Computed properties of CdIn2GeO6 (R3)

The starting structure is that of BiAlO3 (R3c), with Al replaced by equal parts of Cd and Ge and Bi replaced by In in one ordered arrangement.

Method
PBEsol: plane-wave DFT (VASP), gave the structure
HSE06@PBE: hybrid DFT (GPAW), at the PBEsol geometry
SevenNet-l3i5: machine-learned potential, relaxed for itself
MS2: meta-GGA DFT (VASP), at the PBEsol geometry

Computing times, on virtual CPUs of a shared server
Method | k-points | One run
PBEsol (VASP) | 6×6×6 | not given
MS2 (VASP) | 6×6×6 | not given
HSE06@PBE (GPAW) | 3×3×3 | 2.9 min on 2 CPUs
SevenNet-l3i5 | n/a | under 1 s on 1 CPU
One run is the wall time to compute the 10-atom cell from scratch, at fixed geometry with those k-points, plus any analysis of its bands, orbitals and charges, which differs between methods.

Structure
data_CdIn2GeO6
_symmetry_space_group_name_H-M 'R3'
_symmetry_Int_Tables_number 146
_cell_length_a 5.401
_cell_length_b 5.401
_cell_length_c 14.313
_cell_angle_alpha 90
_cell_angle_beta 90
_cell_angle_gamma 120
loop_
_atom_site_label
_atom_site_fract_x
_atom_site_fract_y
_atom_site_fract_z
O1 0.3202 0.2946 0.2196
O2 0.0668 0.3865 0.0414
Ge1 0 0 0.285
Cd1 0 0 0.7628
In1 0 0 0.9822
In2 0 0 0.4941

Cd has 6 O at 2.18 to 2.51 Å; In has 6 O at 2.11 to 2.26 Å; Ge has 6 O at 1.91 to 1.96 Å.

Properties
Property | Method and value
Band gap (eV) | PBEsol gives 0.97, HSE06@PBE gives 2.58, MS2 gives 1.23
Formation energy (eV/atom) | PBEsol gives −1.579, SevenNet-l3i5 gives −1.479
Volume per atom (Å³) | PBEsol gives 12.05, SevenNet-l3i5 gives 12.52
Bulk modulus (GPa) | SevenNet-l3i5 gives 146
Harmonic-mean electron mass (m_e) | PBEsol gives 0.161

In PBEsol the gap is indirect; the valence edge is mainly O p; the conduction edge is mainly O s and In s.

Stability
At 0 K, SevenNet-l3i5 finds no imaginary vibration in a supercell of 80 atoms.